Relaxed structures: MgHg2Te3

In MgHg2Te3, every Te atom was replaced by S or Se. Each began in the structure of MgHg2Te3, and the atoms and the lattice relaxed within its symmetry.

MgHg2Te3 (Cc), relaxed in PBEsol (VASP):
{"group": "Cc", "cell": {"a": 7.945, "b": 13.753, "c": 7.97, "beta": 109.63}, "sites": [["Hg", "4a", 0.497, 0.2509, 0.9975], ["Hg", "4a", 0.499, 0.0827, 0.4994], ["Mg", "4a", 0.0002, 0.0834, 0.0014], ["Te", "4a", 0.1207, 0.2489, 0.8734], ["Te", "4a", 0.1215, 0.0811, 0.3723], ["Te", "4a", 0.1266, 0.4159, 0.375]]}

MgHg2Te3 (Cc), relaxed in TM (VASP):
{"group": "Cc", "cell": {"a": 7.943, "b": 13.75, "c": 7.971, "beta": 109.64}, "sites": [["Hg", "4a", 0.4969, 0.2518, 0.997], ["Hg", "4a", 0.4991, 0.0826, 0.4997], ["Mg", "4a", 0.0002, 0.0835, 0.0015], ["Te", "4a", 0.1199, 0.2482, 0.8738], ["Te", "4a", 0.1207, 0.0798, 0.3709], ["Te", "4a", 0.1282, 0.4155, 0.3761]]}

MgHg2Te3 (Cc), relaxed in B3LYP (VASP):
{"group": "Cc", "cell": {"a": 8.135, "b": 14.092, "c": 8.164, "beta": 109.55}, "sites": [["Hg", "4a", 0.0019, 0.4169, 0.001], ["Hg", "4a", 0.0022, 0.2485, 0.5022], ["Mg", "4a", 0.5, 0.4174, 0.4989], ["Te", "4a", 0.3696, 0.0841, 0.1232], ["Te", "4a", 0.3801, 0.2535, 0.6244], ["Te", "4a", 0.3812, 0.4208, 0.1313]]}

MgHg2Te3 (Cc), relaxed in WC (SIESTA):
{"group": "Cc", "cell": {"a": 8.015, "b": 13.869, "c": 8.039, "beta": 109.66}, "sites": [["Hg", "4a", 0.0003, 0.4179, 0], ["Hg", "4a", 0.4966, 0.2528, 0.9976], ["Mg", "4a", 0.4993, 0.4165, 0.5007], ["Te", "4a", 0.1205, 0.2492, 0.8734], ["Te", "4a", 0.1224, 0.0804, 0.3718], ["Te", "4a", 0.1259, 0.4149, 0.3755]]}

MgHg2Se3 (Cc), relaxed in PBEsol (VASP):
{"group": "Cc", "cell": {"a": 7.434, "b": 12.862, "c": 7.467, "beta": 109.72}, "sites": [["Hg", "4a", 0.4976, 0.2535, 0.9974], ["Hg", "4a", 0.4988, 0.0821, 0.4994], ["Mg", "4a", 0.0002, 0.0831, 0.0018], ["Se", "4a", 0.1182, 0.0773, 0.3675], ["Se", "4a", 0.1186, 0.2463, 0.8755], ["Se", "4a", 0.1316, 0.4147, 0.3774]]}

MgHg2Se3 (Cc), relaxed in TM (VASP):
{"group": "Cc", "cell": {"a": 7.434, "b": 12.878, "c": 7.467, "beta": 109.69}, "sites": [["Hg", "4a", 0.0009, 0.4192, 0], ["Hg", "4a", 0.0021, 0.2433, 0.5029], ["Mg", "4a", 0.0003, 0.0839, 0.9988], ["Se", "4a", 0.3666, 0.087, 0.1208], ["Se", "4a", 0.3823, 0.2539, 0.6233], ["Se", "4a", 0.3828, 0.4255, 0.1352]]}

MgHg2Se3 (Cc), relaxed in B3LYP (VASP):
{"group": "Cc", "cell": {"a": 7.589, "b": 13.148, "c": 7.617, "beta": 109.55}, "sites": [["Hg", "4a", 0.0017, 0.2468, 0.5024], ["Hg", "4a", 0.0025, 0.4169, 0.0016], ["Mg", "4a", 0.5, 0.4181, 0.4984], ["Se", "4a", 0.3644, 0.0847, 0.121], ["Se", "4a", 0.382, 0.2565, 0.6221], ["Se", "4a", 0.3845, 0.4241, 0.1355]]}

MgHg2Se3 (Cc), relaxed in HSE06 (VASP):
{"group": "Cc", "cell": {"a": 7.466, "b": 12.93, "c": 7.493, "beta": 109.62}, "sites": [["Hg", "4a", 0.4979, 0.0828, 0.4988], ["Hg", "4a", 0.4981, 0.2528, 0.9975], ["Mg", "4a", 0, 0.0825, 0.0015], ["Se", "4a", 0.1173, 0.0773, 0.3667], ["Se", "4a", 0.1188, 0.2452, 0.8766], ["Se", "4a", 0.1329, 0.4153, 0.3779]]}

MgHg2Se3 (Cc), relaxed in WC (SIESTA):
{"group": "Cc", "cell": {"a": 7.494, "b": 12.967, "c": 7.54, "beta": 109.81}, "sites": [["Hg", "4a", 0.4972, 0.2555, 0.997], ["Hg", "4a", 0.4999, 0.0813, 0.5004], ["Mg", "4a", 0.0001, 0.0839, 0.0016], ["Se", "4a", 0.1181, 0.2472, 0.8749], ["Se", "4a", 0.1188, 0.0762, 0.3671], ["Se", "4a", 0.1311, 0.4135, 0.378]]}
